Relaxed structures: IrRh2Al4

In IrRh2Al4, every Ir atom was replaced by Cu, Ru or Pt. Each began in the structure of IrRh2Al4, and the atoms and the lattice relaxed within its symmetry.

IrRh2Al4 (Cmmm), relaxed in rev-vdW-DF2 (VASP):
{"group": "Cmmm", "cell": {"a": 5.793, "b": 8.507, "c": 4.225}, "sites": [["Al", "4f", 0.25, 0.25, 0.5], ["Al", "4g", 0.2312, 0, 0], ["Ir", "2c", 0, 0.5, 0.5], ["Rh", "4i", 0, 0.2577, 0]]}

IrRh2Al4 (Cmmm), relaxed in mBEEF (VASP):
{"group": "Cmmm", "cell": {"a": 5.743, "b": 8.424, "c": 4.188}, "sites": [["Al", "4f", 0.25, 0.25, 0.5], ["Al", "4g", 0.2324, 0, 0], ["Ir", "2c", 0, 0.5, 0.5], ["Rh", "4i", 0, 0.2588, 0]]}

CuRh2Al4 (Cmmm), relaxed in PBEsol (our DFT code):
{"group": "Cmmm", "cell": {"a": 5.903, "b": 8.265, "c": 4.13}, "sites": [["Al", "4f", 0.25, 0.25, 0.5], ["Al", "4g", 0.2219, 0, 0], ["Cu", "2c", 0, 0.5, 0.5], ["Rh", "4i", 0, 0.268, 0]]}

CuRh2Al4 (Cmmm), relaxed in rev-vdW-DF2 (VASP):
{"group": "Cmmm", "cell": {"a": 5.94, "b": 8.315, "c": 4.153}, "sites": [["Al", "4f", 0.25, 0.25, 0.5], ["Al", "4g", 0.2216, 0, 0], ["Cu", "2c", 0, 0.5, 0.5], ["Rh", "4i", 0, 0.2674, 0]]}

RuRh2Al4 (Cmmm), relaxed in PBEsol (our DFT code):
{"group": "Cmmm", "cell": {"a": 5.772, "b": 8.382, "c": 4.218}, "sites": [["Al", "4f", 0.25, 0.25, 0.5], ["Al", "4g", 0.2364, 0, 0], ["Rh", "4i", 0, 0.2562, 0], ["Ru", "2c", 0, 0.5, 0.5]]}

RuRh2Al4 (Cmmm), relaxed in rev-vdW-DF2 (VASP):
{"group": "Cmmm", "cell": {"a": 5.804, "b": 8.43, "c": 4.239}, "sites": [["Al", "4f", 0.25, 0.25, 0.5], ["Al", "4g", 0.2363, 0, 0], ["Rh", "4i", 0, 0.2555, 0], ["Ru", "2c", 0, 0.5, 0.5]]}

PtRh2Al4 (Cmmm), relaxed in PBEsol (our DFT code):
{"group": "Cmmm", "cell": {"a": 5.788, "b": 8.515, "c": 4.204}, "sites": [["Al", "4f", 0.25, 0.25, 0.5], ["Al", "4g", 0.2266, 0, 0], ["Pt", "2c", 0, 0.5, 0.5], ["Rh", "4i", 0, 0.2611, 0]]}

PtRh2Al4 (Cmmm), relaxed in rev-vdW-DF2 (VASP):
{"group": "Cmmm", "cell": {"a": 5.813, "b": 8.569, "c": 4.226}, "sites": [["Al", "4f", 0.25, 0.25, 0.5], ["Al", "4g", 0.2267, 0, 0], ["Pt", "2c", 0, 0.5, 0.5], ["Rh", "4i", 0, 0.26, 0]]}

PtRh2Al4 (Cmmm), relaxed in mBEEF (VASP):
{"group": "Cmmm", "cell": {"a": 5.756, "b": 8.486, "c": 4.193}, "sites": [["Al", "4f", 0.25, 0.25, 0.5], ["Al", "4g", 0.228, 0, 0], ["Pt", "2c", 0, 0.5, 0.5], ["Rh", "4i", 0, 0.2608, 0]]}
